Relaxed structures: ScInN2

In ScInN2, every In atom was replaced by Al or Ga. Each began in the structure of ScInN2, and the atoms and the lattice relaxed within its symmetry.

ScAlN2 (R3m), relaxed in PBEsol (VASP):
{"group": "R3m", "cell": {"a": 3.25, "c": 16.202}, "sites": [["Al", "3a", 0, 0, 0.9989], ["N", "3a", 0, 0, 0.3689], ["N", "3a", 0, 0, 0.882], ["Sc", "3a", 0, 0, 0.5002]]}

ScGaN2 (R3m), held on the lattice of ScInN2, relaxed in PBEsol (VASP):
{"group": "R3m", "cell": {"a": 3.489, "c": 16.883}, "sites": [["Ga", "3a", 0, 0, 0.9981], ["N", "3a", 0, 0, 0.3718], ["N", "3a", 0, 0, 0.878], ["Sc", "3a", 0, 0, 0.502]]}
